Relaxed structures from a DFT study of Zr on B's site in BAs (F-43m)

They can include metastable forms and reference structures, such as a clean host or a free molecule. Learned potentials proposed many of the starting structures, and made any amorphous part.

A periodic cell (As27B26Zr, charge +1), relaxed in r2SCAN:
54
Lattice="-7.1767 0 7.1767 0 7.1767 7.1767 -7.1767 7.1767 0" pbc="T T T"
Zr -0.559 0.557 0.602
B -7.126 4.694 2.438
B -4.69 7.122 2.443
As -3.568 3.57 3.555
As -5.964 5.964 3.569
As -8.332 8.339 3.578
B -2.372 2.377 4.746
B -9.56 4.785 4.775
B -4.764 4.765 4.763
B -7.147 7.151 4.778
As -5.964 3.577 5.95
As -10.735 8.357 5.942
As -8.352 10.741 5.943
As -8.36 5.971 5.963
As -3.576 5.965 5.95
As -5.968 8.364 5.964
B -4.698 2.439 7.112
B -2.433 4.702 7.115
B -7.146 4.779 7.146
B -4.774 7.15 7.146
B -9.55 7.171 7.163
B -7.168 9.553 7.163
As -8.342 3.589 8.326
As -10.741 5.961 8.341
As -3.585 8.348 8.325
As -5.96 10.746 8.341
As -10.756 10.761 8.348
As -5.969 5.973 8.352
As -8.361 8.364 8.355
As -12.789 8.534 8.532
As -8.533 12.802 8.528
B -9.551 4.76 9.545
B -7.164 7.169 9.547
B -4.758 9.556 9.544
B -4.78 4.785 9.559
B -14.29 9.596 9.584
B -9.552 9.556 9.558
B -9.595 14.302 9.587
As -8.355 5.962 10.729
As -5.958 8.362 10.729
As -10.751 8.355 10.762
As -13.148 10.81 10.794
As -8.352 10.754 10.761
As -10.807 13.154 10.795
B -9.601 7.135 11.877
B -7.137 9.603 11.878
B -7.173 4.825 11.992
B -4.821 7.18 11.993
B -11.958 9.564 11.953
As -8.512 8.51 12.829
As -10.804 10.808 13.134
As -13.268 13.277 13.241
B -9.597 9.601 14.272
B -12.002 12.006 14.338

A periodic cell (As27B26Zr, charge -1), relaxed in r2SCAN:
54
Lattice="-7.1767 0 7.1767 0 7.1767 7.1767 -7.1767 7.1767 0" pbc="T T T"
Zr -6.481 6.491 0.086
B -2.422 0.054 2.428
B -4.793 2.418 2.377
B -0.051 2.428 2.428
B -2.415 4.794 2.382
B -4.82 7.212 2.393
As -3.61 3.61 3.582
As -6.021 6.019 3.578
As -8.406 8.411 3.592
B -4.713 0.12 4.78
B -2.425 2.426 4.821
B -0.121 4.726 4.789
B -9.556 4.8 4.77
B -4.816 4.816 4.772
B -7.209 7.21 4.787
B -4.801 9.559 4.771
As -5.997 3.614 5.971
As -8.387 6.003 5.977
As -3.614 5.997 5.972
As -10.789 8.434 6.014
As -6.003 8.388 5.976
As -8.434 10.791 6.014
B -4.785 2.481 7.213
B -7.194 4.804 7.18
B -2.478 4.786 7.213
B -9.584 7.211 7.18
B -4.803 7.196 7.179
B -7.212 9.585 7.179
As -10.78 5.997 8.34
As -5.997 10.782 8.336
As -8.388 3.59 8.359
As -5.996 5.997 8.373
As -8.385 8.385 8.376
As -3.587 8.389 8.357
As -13.147 8.566 8.449
As -10.802 10.804 8.39
As -8.555 13.147 8.447
B -4.817 4.817 9.598
B -7.186 7.186 9.587
B -9.587 9.587 9.568
B -7.213 11.994 9.569
As -10.746 13.226 10.749
As -8.397 5.978 10.76
As -10.765 8.369 10.757
As -5.976 8.397 10.759
As -13.227 10.755 10.758
As -8.368 10.763 10.756
B -9.571 7.184 11.961
B -7.183 9.569 11.959
As -12.632 12.641 12.542
As -8.265 8.262 13.147
As -10.677 10.68 13.13
B -9.486 9.49 14.329
B -11.838 11.845 14.343

A periodic cell (As27B26Zr, charge -1, atomic moments summing to 1.2 μB), relaxed in r2SCAN:
54
Lattice="-7.1767 0 7.1767 0 7.1767 7.1767 -7.1767 7.1767 0" pbc="T T T"
B -2.394 0.08 2.433
B -4.763 2.418 2.365
B -7.097 4.786 2.437
As -3.563 3.617 3.553
As -5.941 6.028 3.557
As -8.327 8.411 3.556
B -4.771 0.042 4.776
B -7.142 2.403 4.782
B -2.36 2.414 4.754
B -9.553 4.8 4.807
B -4.766 4.817 4.756
B -7.151 7.203 4.767
As -5.958 3.608 5.944
As -3.566 6.017 5.929
As -10.743 8.401 5.943
As -8.337 10.791 5.93
As -8.35 6.004 5.966
As -5.958 8.399 5.958
B -9.547 2.417 7.13
B -4.787 2.392 7.121
B -11.937 4.811 7.132
B -2.414 4.767 7.067
B -7.15 4.804 7.154
B -9.55 7.207 7.153
B -4.759 7.193 7.155
B -7.162 9.599 7.156
Zr -7.629 13.897 7.666
As -8.343 3.6 8.338
As -10.75 6.012 8.34
As -5.962 5.999 8.347
As -8.355 8.395 8.347
As -3.556 8.392 8.336
As -10.81 10.721 8.305
As -5.963 10.804 8.336
As -13.086 8.443 8.372
As -9.028 12.501 8.993
B -9.543 4.809 9.53
B -7.155 7.201 9.546
B -7.124 2.438 9.556
B -4.783 4.8 9.554
B -11.915 7.23 9.556
B -9.552 9.573 9.556
As -8.354 6.001 10.731
As -10.738 8.386 10.736
As -5.957 8.401 10.737
As -13.146 10.792 10.737
As -8.325 10.736 10.808
As -10.796 13.203 10.807
B -7.131 4.799 11.91
B -9.558 7.224 11.909
B -11.939 9.593 11.937
As -8.378 8.422 13.065
As -13.102 13.159 13.059
As -10.752 10.782 13.15

A periodic cell (As27B26Zr, atomic moments summing to 0.6 μB), relaxed in r2SCAN:
54
Lattice="-7.1767 0 7.1767 0 7.1767 7.1767 -7.1767 7.1767 0" pbc="T T T"
Zr -6.437 6.452 0.671
As -3.609 3.611 3.542
As -6.013 6.008 3.59
As -8.392 8.392 3.56
B -2.414 2.414 4.761
B -4.793 4.8 4.755
B -7.205 7.205 4.772
As -10.781 8.394 5.944
As -8.391 10.785 5.946
As -5.989 3.604 5.953
As -8.382 5.992 5.96
As -3.598 5.989 5.955
As -5.991 8.381 5.962
B -4.741 2.467 7.144
B -2.457 4.745 7.147
B -9.574 7.212 7.14
B -7.21 9.575 7.143
B -7.182 4.801 7.16
B -4.795 7.181 7.161
As -8.393 3.606 8.338
As -10.743 6.017 8.31
As -8.385 8.387 8.346
As -3.597 8.386 8.341
As -6.019 10.749 8.316
As -5.987 5.989 8.353
As -10.764 10.768 8.353
As -13.04 8.704 8.514
As -8.655 13.043 8.498
B -9.597 4.802 9.532
B -7.187 7.188 9.541
B -4.797 9.594 9.531
B -7.225 2.488 9.607
B -4.794 4.794 9.557
B -11.918 7.244 9.59
B -2.468 7.21 9.605
B -9.571 9.566 9.568
B -7.243 11.913 9.606
As -8.399 5.994 10.719
As -5.99 8.394 10.723
As -10.718 8.371 10.806
As -8.376 10.714 10.805
As -13.178 10.77 10.751
As -10.765 13.174 10.751
B -7.221 4.753 11.853
B -4.747 7.21 11.863
B -9.517 7.178 12.001
B -7.173 9.52 12
B -11.969 9.571 11.953
B -9.572 11.963 11.955
As -13.029 13.014 12.777
As -10.725 10.72 13.139
As -8.228 8.232 13.263
B -11.943 11.947 14.237
B -9.512 9.512 14.324

A periodic cell (As27B26Zr, charge +2, atomic moments summing to 0.8 μB), relaxed in r2SCAN:
54
Lattice="-7.1767 0 7.1767 0 7.1767 7.1767 -7.1767 7.1767 0" pbc="T T T"
Zr -0.537 0.549 0.634
As -3.571 3.576 3.559
As -5.969 5.97 3.571
As -8.335 8.343 3.586
B -2.377 2.382 4.739
B -4.827 0.012 4.817
B -4.771 4.77 4.752
B -7.149 7.154 4.772
As -3.59 5.969 5.949
As -8.355 10.739 5.95
As -5.969 3.59 5.95
As -8.361 5.975 5.967
As -10.733 8.361 5.95
As -5.971 8.366 5.968
B -4.703 2.447 7.089
B -2.444 4.705 7.089
B -7.15 4.785 7.144
B -4.779 7.155 7.144
B -9.549 7.173 7.159
B -7.168 9.555 7.159
As -8.338 3.593 8.335
As -10.737 5.966 8.348
As -3.587 8.345 8.335
As -5.962 10.743 8.349
As -5.972 5.978 8.358
As -8.362 8.366 8.359
As -10.761 10.764 8.37
As -8.588 12.777 8.547
As -12.772 8.591 8.554
B -9.551 4.762 9.547
B -7.167 7.173 9.546
B -4.758 9.557 9.547
B -4.789 4.794 9.562
B -11.877 7.13 9.6
B -14.29 9.611 9.59
B -9.552 9.554 9.554
B -7.132 11.879 9.598
B -9.604 14.3 9.588
As -8.359 5.967 10.736
As -5.963 8.365 10.736
As -10.753 8.363 10.77
As -13.145 10.821 10.818
As -8.36 10.756 10.769
As -10.815 13.151 10.816
B -9.606 7.136 11.878
B -7.139 9.605 11.88
B -7.181 4.835 11.995
B -11.955 9.568 11.956
B -9.563 11.959 11.954
As -8.508 8.505 12.841
As -10.799 10.804 13.149
As -13.261 13.273 13.263
B -9.587 9.59 14.277
B -11.995 12.001 14.345

A periodic cell (As27B26Zr, charge -1, atomic moments summing to 1.1 μB), relaxed in r2SCAN:
54
Lattice="-7.1767 0 7.1767 0 7.1767 7.1767 -7.1767 7.1767 0" pbc="T T T"
Zr -6.325 6.304 0.873
As -3.637 3.617 3.533
As -8.419 8.397 3.54
As -6.035 6.024 3.639
B -2.439 2.419 4.747
B -4.822 4.803 4.748
B -7.239 7.22 4.769
As -6.018 3.61 5.938
As -8.413 6.005 5.946
As -3.631 5.998 5.935
As -10.815 8.4 5.934
As -6.024 8.396 5.947
As -8.422 10.798 5.932
B -4.781 2.479 7.138
B -7.211 4.808 7.147
B -2.5 4.766 7.132
B -9.595 7.22 7.13
B -4.828 7.192 7.146
B -7.242 9.578 7.129
As -8.412 3.604 8.331
As -10.731 6.027 8.302
As -6.015 5.996 8.343
As -8.415 8.396 8.334
As -3.623 8.395 8.329
As -6.043 10.711 8.299
As -10.79 10.775 8.337
As -13.082 8.665 8.447
As -8.679 13.07 8.432
B -9.609 4.805 9.527
B -4.817 4.801 9.544
B -7.216 7.195 9.533
B -4.825 9.589 9.53
B -7.224 2.475 9.586
B -2.493 7.205 9.581
B -11.933 7.262 9.6
B -9.598 9.582 9.552
B -7.29 11.916 9.588
As -8.419 5.998 10.72
As -6.018 8.397 10.723
As -13.202 10.782 10.739
As -10.796 13.182 10.741
As -10.741 8.382 10.794
As -8.401 10.728 10.789
B -7.225 4.77 11.861
B -4.787 7.2 11.864
B -11.992 9.585 11.94
B -9.601 11.973 11.942
B -9.549 7.195 11.99
B -7.214 9.533 11.988
As -13.112 13.089 12.854
As -10.762 10.744 13.133
As -8.273 8.255 13.252
B -11.97 11.942 14.23
B -9.551 9.533 14.303

A periodic cell (As27B26Zr, charge -1), relaxed in r2SCAN:
54
Lattice="-7.1767 0 7.1767 0 7.1767 7.1767 -7.1767 7.1767 0" pbc="T T T"
Zr -6.089 6.056 1.057
As -3.629 3.622 3.519
As -8.412 8.396 3.536
As -6.081 5.971 3.668
B -2.431 2.427 4.741
B -4.817 4.798 4.762
B -7.244 7.214 4.774
B -4.834 9.6 4.771
As -6.023 3.601 5.936
As -8.413 6.004 5.939
As -3.629 6.003 5.941
As -10.803 8.406 5.924
As -8.413 10.805 5.938
As -6.029 8.395 5.951
B -11.884 4.888 7.009
B -4.795 2.456 7.14
B -7.213 4.805 7.141
B -9.556 7.246 7.103
B -4.829 7.193 7.147
B -7.257 9.567 7.135
B -2.482 4.777 7.152
As -8.405 3.591 8.324
As -6.026 6.002 8.339
As -10.588 6.06 8.3
As -8.42 8.406 8.338
As -3.618 8.391 8.323
As -13.18 8.555 8.333
As -10.814 10.781 8.341
As -6.129 10.623 8.395
As -8.564 13.134 8.375
B -9.569 4.793 9.529
B -4.829 4.808 9.544
B -7.219 7.203 9.538
B -11.848 7.263 9.532
B -4.814 9.569 9.53
B -7.203 2.448 9.558
B -2.466 7.185 9.564
B -9.629 9.579 9.55
B -7.324 11.837 9.646
As -8.422 6.002 10.729
As -6.015 8.408 10.721
As -13.204 10.794 10.739
As -10.812 13.182 10.736
As -10.782 8.395 10.782
As -8.462 10.722 10.807
B -7.217 4.807 11.888
B -4.807 7.217 11.874
B -9.629 11.977 11.949
B -9.591 7.212 11.955
B -7.236 9.556 11.957
As -13.248 13.26 12.919
As -10.788 10.767 13.141
As -8.331 8.304 13.181
B -9.578 9.556 14.286

A periodic cell (As64B63Zr, atomic moments summing to 0.6 μB), relaxed in r2SCAN:
128
Lattice="-9.5689 0 9.5689 0 9.5689 9.5689 -9.5689 9.5689 0" pbc="T T T"
B -2.329 2.331 0.012
Zr -8.825 8.88 0.679
B -7.176 4.79 2.386
B -2.404 4.795 2.393
B -4.791 7.178 2.388
As -3.595 3.592 3.586
As -5.987 5.989 3.579
As -8.401 8.399 3.608
As -10.774 10.776 3.589
B -2.402 2.391 4.788
B -9.565 4.752 4.813
B -4.791 4.786 4.778
B -11.964 7.164 4.802
B -7.178 7.182 4.774
B -2.402 7.172 4.771
B -14.35 9.567 4.787
B -9.588 9.583 4.796
B -4.75 9.566 4.817
B -7.172 11.961 4.802
B -9.578 14.343 4.787
As -5.984 3.593 5.974
As -8.374 5.985 5.977
As -3.594 5.982 5.974
As -10.769 8.373 5.987
As -5.979 8.377 5.981
As -13.159 10.766 5.983
As -8.373 10.766 5.988
As -10.772 13.152 5.982
B -0.029 7.085 7.056
B -9.555 2.334 7.232
B -4.786 2.393 7.172
B -11.942 4.757 7.194
B -7.174 4.792 7.171
B -2.401 4.776 7.172
B -14.337 7.162 7.178
B -9.567 7.176 7.178
B -4.79 7.173 7.173
B -11.96 9.567 7.176
B -7.176 9.565 7.181
B -2.329 9.557 7.237
B -4.758 11.941 7.193
B -9.575 11.955 7.178
B -7.172 14.33 7.173
As -8.365 3.599 8.369
As -10.758 5.978 8.377
As -5.98 5.981 8.373
As -13.148 8.371 8.367
As -8.37 8.37 8.376
As -3.594 8.366 8.371
As -15.548 10.772 8.367
As -10.765 10.761 8.374
As -5.973 10.758 8.38
As -8.373 13.146 8.369
As -13.159 13.153 8.37
As -10.775 15.545 8.362
B -14.334 9.586 9.547
B -7.1 2.485 9.562
B -9.562 4.785 9.576
B -2.483 7.094 9.558
B -11.957 7.175 9.569
B -7.174 7.172 9.572
B -9.567 9.564 9.57
B -4.783 9.558 9.578
B -11.96 11.956 9.565
B -7.176 11.953 9.57
B -14.35 14.346 9.566
B -9.589 14.336 9.55
B -4.751 14.316 9.57
As -15.51 8.405 10.736
As -8.403 15.524 10.741
As -10.775 3.608 10.771
As -13.16 5.984 10.761
As -8.367 5.979 10.771
As -10.761 8.37 10.766
As -5.979 8.366 10.77
As -13.149 10.768 10.765
As -8.37 10.76 10.766
As -3.594 10.765 10.772
As -10.769 13.148 10.764
As -15.502 13.192 10.772
As -5.98 13.155 10.761
As -13.193 15.503 10.767
As -11.069 17.797 10.905
As -17.797 11.134 10.95
B -9.596 2.512 12.045
B -9.566 7.171 11.963
B -16.709 9.649 11.991
B -11.956 9.565 11.959
B -7.174 9.561 11.963
B -2.48 9.576 12.038
B -14.336 11.959 11.971
B -9.567 11.955 11.959
B -4.791 11.961 11.961
B -11.964 14.333 11.968
B -16.738 14.355 11.971
B -14.356 16.733 11.968
B -9.628 16.697 12.005
As -10.767 5.979 13.156
As -13.159 8.377 13.154
As -8.367 8.366 13.157
As -15.509 10.771 13.2
As -10.758 10.759 13.161
As -5.98 10.762 13.156
As -13.141 13.14 13.181
As -17.939 13.199 13.209
As -8.374 13.158 13.152
As -15.54 15.541 13.165
As -10.774 15.506 13.199
As -13.191 17.936 13.201
B -7.174 11.962 14.342
B -16.739 16.732 14.35
B -9.561 9.558 14.351
B -11.943 11.941 14.379
B -14.343 14.339 14.364
As -10.775 8.367 15.532
As -8.365 10.767 15.539
As -17.943 15.493 15.504
As -15.502 17.934 15.515
As -13.111 10.741 15.595
As -15.528 13.139 15.565
As -10.741 13.116 15.591
As -13.142 15.525 15.566
B -7.101 9.575 16.655
As -17.796 17.751 17.574
As -15.506 15.499 17.935
As -13.11 13.111 17.963
As -10.612 10.627 18.084
B -16.702 16.707 19.063

A periodic cell (As64B63Zr, charge +1), relaxed in r2SCAN:
128
Lattice="-9.5689 0 9.5689 0 9.5689 9.5689 -9.5689 9.5689 0" pbc="T T T"
B -4.81 4.811 0.002
B -7.226 7.227 0.017
Zr -0.595 0.585 0.601
B -4.775 2.392 2.391
B -7.168 4.775 2.394
B -2.39 4.776 2.39
B -9.542 7.075 2.479
B -7.074 9.542 2.48
As -3.581 3.582 3.581
As -5.973 5.975 3.585
As -8.363 8.363 3.601
As -10.744 10.741 3.603
B -4.812 0.004 4.812
B -7.168 2.397 4.773
B -2.391 2.392 4.776
B -9.559 4.786 4.784
B -4.778 4.781 4.778
B -0.002 4.812 4.811
B -11.966 7.173 4.803
B -7.167 7.169 4.788
B -9.553 9.554 4.798
B -4.785 9.56 4.784
B -7.173 11.967 4.802
As -5.973 3.587 5.973
As -8.368 5.981 5.98
As -3.585 5.974 5.973
As -10.765 8.37 5.989
As -5.98 8.369 5.98
As -13.153 10.761 5.979
As -8.37 10.765 5.989
As -10.76 13.153 5.978
B -9.541 2.481 7.073
B -2.48 9.541 7.073
B -7.226 0.018 7.226
B -4.773 2.397 7.168
B -11.965 4.802 7.173
B -7.167 4.79 7.167
B -2.394 4.775 7.168
B -14.376 7.194 7.194
B -9.563 7.178 7.176
B -4.788 7.169 7.167
B -0.017 7.227 7.226
B -11.96 9.571 7.18
B -7.176 9.565 7.176
B -9.57 11.961 7.181
B -4.802 11.967 7.173
B -7.193 14.377 7.194
As -8.362 3.602 8.363
As -10.765 5.989 8.369
As -5.98 5.981 8.369
As -13.159 8.378 8.378
As -8.373 8.374 8.373
As -3.601 8.363 8.363
As -15.532 10.771 8.366
As -10.766 10.766 8.375
As -5.989 10.765 8.37
As -13.154 13.156 8.371
As -8.378 13.161 8.378
As -10.771 15.535 8.367
B -7.074 2.481 9.542
B -2.479 7.076 9.542
B -9.552 4.799 9.553
B -4.784 4.786 9.559
B -11.959 7.181 9.569
B -7.176 7.178 9.563
B -14.349 9.577 9.575
B -9.569 9.571 9.569
B -4.798 9.554 9.553
B -11.961 11.963 9.57
B -7.18 11.961 9.57
B -9.575 14.351 9.575
As -10.741 3.602 10.742
As -3.602 10.741 10.744
As -13.152 5.978 10.76
As -8.369 5.99 10.765
As -15.533 8.367 10.77
As -10.765 8.376 10.765
As -5.989 8.37 10.765
As -13.155 10.769 10.768
As -8.375 10.766 10.766
As -15.507 13.208 10.767
As -10.768 13.156 10.768
As -5.978 13.153 10.76
As -13.207 15.508 10.767
As -8.366 15.534 10.771
As -17.577 10.942 10.942
As -10.943 17.579 10.943
B -7.173 4.802 11.965
B -14.341 7.17 11.962
B -9.57 7.182 11.959
B -4.803 7.173 11.965
B -11.961 9.572 11.961
B -7.18 9.571 11.96
B -19.083 11.994 11.995
B -14.347 11.969 11.966
B -9.57 11.963 11.961
B -11.966 14.348 11.966
B -11.998 19.08 11.999
As -10.76 5.979 13.152
As -13.154 8.371 13.154
As -8.377 8.378 13.159
As -15.507 10.77 13.206
As -10.768 10.769 13.155
As -5.978 10.761 13.153
As -17.929 13.197 13.196
As -13.164 13.166 13.164
As -8.37 13.156 13.154
As -10.768 15.508 13.207
As -15.565 15.564 13.18
As -13.199 17.927 13.199
B -11.963 7.17 14.341
B -9.575 9.577 14.348
B -11.966 11.969 14.346
B -7.194 7.194 14.376
B -14.363 14.364 14.363
As -10.77 8.367 15.532
As -13.207 10.769 15.507
As -8.366 10.771 15.533
As -10.767 13.208 15.506
As -15.564 13.181 15.564
As -17.96 15.588 15.587
As -13.18 15.564 15.565
As -15.587 17.96 15.588
As -10.941 10.941 17.576
As -13.195 13.195 17.929
As -15.587 15.587 17.961
As -18.061 18.061 18.061
B -11.992 11.992 19.083

A periodic cell (As64B63Zr, charge -1), relaxed in r2SCAN:
128
Lattice="-9.5689 0 9.5689 0 9.5689 9.5689 -9.5689 9.5689 0" pbc="T T T"
Zr -8.424 8.427 1.096
As -3.58 3.585 3.58
As -5.971 5.983 3.574
As -10.76 10.759 3.57
As -8.418 8.338 3.719
B -4.777 4.788 4.776
B -7.157 7.158 4.813
B -9.597 9.577 4.815
B -11.952 11.956 4.776
B -7.181 11.965 4.794
As -5.975 3.59 5.973
As -8.368 5.964 5.991
As -3.58 5.982 5.977
As -10.774 8.364 5.991
As -5.966 8.371 5.99
As -13.148 10.762 5.973
As -8.371 10.763 5.989
As -10.761 13.154 5.977
B -4.773 2.396 7.168
B -7.171 4.78 7.179
B -14.342 7.175 7.172
B -9.565 7.17 7.178
B -4.777 7.175 7.181
B -11.948 9.568 7.169
B -7.173 9.563 7.18
B -9.567 11.957 7.177
B -4.775 11.954 7.181
B -7.182 14.348 7.176
B -11.954 14.356 7.176
As -8.371 3.585 8.36
As -10.757 5.971 8.373
As -5.975 5.976 8.373
As -13.128 8.375 8.35
As -8.369 8.367 8.373
As -3.584 8.374 8.367
As -15.54 10.772 8.358
As -10.76 10.762 8.371
As -5.974 10.758 8.375
As -8.373 13.146 8.371
As -13.15 13.158 8.37
As -10.759 15.559 8.37
B -16.594 7.222 9.456
B -14.271 9.618 9.52
B -7.138 2.441 9.562
B -14.336 4.77 9.568
B -9.56 4.777 9.568
B -2.441 7.14 9.574
B -11.948 7.175 9.564
B -7.173 7.172 9.57
B -9.564 9.566 9.568
B -4.781 9.56 9.571
B -11.954 11.961 9.565
B -7.174 11.954 9.569
B -14.349 14.348 9.571
B -9.611 14.306 9.557
As -15.313 8.419 10.748
As -10.768 3.583 10.752
As -13.132 5.963 10.76
As -8.368 5.973 10.764
As -10.756 8.368 10.764
As -5.977 8.367 10.765
As -13.128 10.784 10.758
As -8.369 10.761 10.766
As -3.584 10.765 10.755
As -17.935 10.93 10.753
As -10.783 13.136 10.766
As -5.967 13.144 10.761
As -15.529 13.17 10.761
As -8.463 15.367 10.837
As -13.176 15.525 10.764
As -10.908 17.905 10.786
B -9.563 2.438 11.978
B -11.944 4.777 11.954
B -14.291 7.156 11.971
B -9.56 7.172 11.96
B -16.586 9.633 11.964
B -11.949 9.568 11.957
B -7.173 9.564 11.961
B -2.435 9.556 11.982
B -14.342 11.963 11.96
B -9.567 11.955 11.962
B -4.776 11.951 11.955
B -16.739 14.35 11.961
B -11.983 14.331 11.965
B -7.159 14.312 11.979
B -14.355 16.737 11.963
B -9.654 16.6 12.076
As -10.757 5.976 13.155
As -13.135 8.37 13.168
As -8.367 8.369 13.158
As -15.509 10.78 13.197
As -10.758 10.759 13.162
As -5.975 10.762 13.153
As -13.159 13.141 13.17
As -8.368 13.141 13.17
As -17.941 13.168 13.168
As -15.547 15.543 13.158
As -10.816 15.485 13.228
As -13.172 17.936 13.17
B -7.172 11.955 14.35
B -14.344 19.132 14.346
B -11.946 7.178 14.353
B -14.332 9.566 14.366
B -9.561 9.565 14.355
B -11.955 11.95 14.364
B -19.129 14.348 14.351
B -14.356 14.346 14.359
B -9.57 14.326 14.377
B -16.738 16.741 14.351
B -11.986 16.74 14.377
As -10.771 8.377 15.547
As -8.37 10.78 15.54
As -17.94 15.532 15.531
As -15.522 17.943 15.526
As -13.141 10.747 15.565
As -15.547 13.15 15.56
As -10.752 13.133 15.57
As -13.16 15.536 15.563
B -9.563 7.153 16.686
B -7.131 9.586 16.669
B -11.942 9.591 16.763
B -9.589 11.938 16.763
B -11.956 14.339 16.752
As -17.926 17.966 17.721
As -15.512 15.518 17.93
As -10.709 10.708 17.996
As -13.144 13.141 17.955
B -11.945 11.942 19.107

A periodic cell (As64B63Zr, atomic moments summing to 0.5 μB), relaxed in r2SCAN:
128
Lattice="-9.5689 0 9.5689 0 9.5689 9.5689 -9.5689 9.5689 0" pbc="T T T"
B -2.329 2.329 0.012
B -4.749 4.749 0.001
Zr -8.844 8.886 0.678
B -7.177 4.793 2.387
B -2.401 4.796 2.394
B -4.795 7.181 2.388
B -0.027 2.507 2.481
As -3.595 3.592 3.586
As -5.987 5.987 3.579
As -8.403 8.393 3.608
As -10.776 10.772 3.592
B -2.401 2.397 4.788
B -9.566 4.753 4.815
B -4.791 4.789 4.778
B -0.005 4.781 4.788
B -11.965 7.168 4.801
B -7.177 7.182 4.773
B -2.402 7.175 4.771
B -14.349 9.568 4.785
B -9.588 9.585 4.797
B -4.75 9.566 4.819
B -7.17 11.964 4.803
As -5.984 3.592 5.973
As -8.374 5.983 5.978
As -3.595 5.98 5.974
As -10.769 8.371 5.988
As -5.981 8.373 5.979
As -13.16 10.765 5.98
As -8.372 10.765 5.989
As -10.769 13.155 5.98
B -9.556 2.332 7.235
B -4.785 2.397 7.17
B -11.942 4.757 7.193
B -7.174 4.795 7.171
B -2.401 4.779 7.17
B -14.335 7.166 7.173
B -9.568 7.177 7.179
B -4.793 7.175 7.171
B -11.962 9.572 7.176
B -7.176 9.566 7.18
B -2.326 9.554 7.238
B -4.758 11.941 7.194
B -9.574 11.96 7.176
B -7.171 14.332 7.171
As -8.365 3.598 8.368
As -10.758 5.974 8.378
As -5.978 5.979 8.373
As -13.148 8.37 8.368
As -8.37 8.368 8.376
As -3.597 8.362 8.369
As -15.546 10.768 8.365
As -10.765 10.762 8.373
As -5.974 10.755 8.379
As -8.372 13.147 8.37
As -13.159 13.155 8.37
As -10.775 15.543 8.361
B -14.336 9.586 9.55
B -7.097 2.49 9.554
B -9.561 4.787 9.576
B -2.488 7.097 9.554
B -11.957 7.177 9.57
B -7.174 7.173 9.572
B -9.568 9.567 9.57
B -4.784 9.559 9.576
B -11.962 11.961 9.565
B -7.176 11.955 9.569
B -9.587 14.339 9.551
B -14.349 14.352 9.567
As -15.52 8.395 10.732
As -8.4 15.527 10.739
As -10.773 3.603 10.772
As -13.16 5.983 10.762
As -8.366 5.978 10.771
As -10.761 8.369 10.767
As -5.978 8.365 10.77
As -13.148 10.767 10.765
As -8.37 10.759 10.767
As -3.595 10.762 10.773
As -10.769 13.148 10.764
As -15.5 13.194 10.768
As -5.981 13.155 10.761
As -13.192 15.502 10.768
As -11.08 17.789 10.909
As -17.78 11.134 10.953
B -9.566 7.173 11.963
B -16.707 9.644 11.997
B -11.957 9.566 11.96
B -7.174 9.563 11.963
B -2.484 9.577 12.038
B -14.336 11.962 11.969
B -9.568 11.957 11.959
B -4.792 11.963 11.961
B -11.966 14.334 11.968
B -16.738 14.356 11.97
B -14.355 16.737 11.968
B -9.636 16.699 12.004
As -10.766 5.978 13.157
As -13.16 8.373 13.153
As -8.367 8.365 13.158
As -15.504 10.77 13.204
As -10.758 10.756 13.161
As -5.979 10.761 13.157
As -13.141 13.138 13.181
As -17.94 13.199 13.211
As -8.374 13.156 13.153
As -15.539 15.54 13.166
As -10.774 15.502 13.2
As -13.192 17.936 13.202
B -7.175 11.963 14.343
B -16.738 16.736 14.35
B -9.561 9.559 14.351
B -11.943 11.942 14.378
B -14.343 14.341 14.363
As -10.772 8.361 15.532
As -8.364 10.763 15.54
As -17.939 15.495 15.508
As -15.501 17.935 15.512
As -13.109 10.74 15.596
As -15.525 13.138 15.565
As -10.741 13.111 15.592
As -13.14 15.522 15.565
B -9.594 7.089 16.63
B -7.099 9.575 16.651
As -17.789 17.752 17.586
As -15.503 15.498 17.931
As -13.111 13.108 17.963
As -10.614 10.619 18.085
B -16.705 16.701 19.058

A periodic cell (As27B26Zr, atomic moments summing to 0.6 μB), relaxed in r2SCAN:
54
Lattice="-7.1767 0 7.1767 0 7.1767 7.1767 -7.1767 7.1767 0" pbc="T T T"
Zr -6.173 6.149 1.01
As -3.62 3.608 3.539
As -8.41 8.395 3.541
As -6.032 5.987 3.672
B -2.425 2.414 4.756
B -4.803 4.789 4.77
B -7.237 7.213 4.774
As -6.025 3.606 5.937
As -8.412 6 5.944
As -3.623 6.007 5.941
As -10.808 8.399 5.937
As -6.02 8.391 5.948
As -8.411 10.799 5.942
B -4.788 2.469 7.137
B -7.211 4.807 7.144
B -2.484 4.773 7.144
B -9.576 7.225 7.123
B -4.825 7.192 7.146
B -7.242 9.564 7.132
As -8.41 3.6 8.321
As -10.65 6.018 8.326
As -6.021 6.002 8.337
As -8.416 8.397 8.339
As -3.616 8.39 8.321
As -10.808 10.787 8.341
As -13.172 8.608 8.353
As -6.049 10.644 8.353
As -8.614 13.142 8.378
B -9.577 4.787 9.542
B -4.828 4.809 9.542
B -7.216 7.198 9.535
B -9.616 9.584 9.539
B -4.801 9.563 9.542
B -7.218 2.464 9.569
B -2.478 7.198 9.576
B -11.898 7.255 9.574
B -7.289 11.873 9.609
As -8.422 6.006 10.725
As -6.023 8.402 10.723
As -13.202 10.794 10.736
As -10.813 13.181 10.736
As -10.771 8.404 10.779
As -8.444 10.734 10.788
B -7.225 4.793 11.878
B -4.799 7.212 11.875
B -12.009 9.596 11.938
B -9.621 11.985 11.941
B -9.587 7.214 11.952
B -7.232 9.564 11.952
As -13.212 13.205 12.896
As -10.779 10.754 13.126
As -8.338 8.321 13.176
B -11.947 11.966 14.223
B -9.576 9.558 14.287
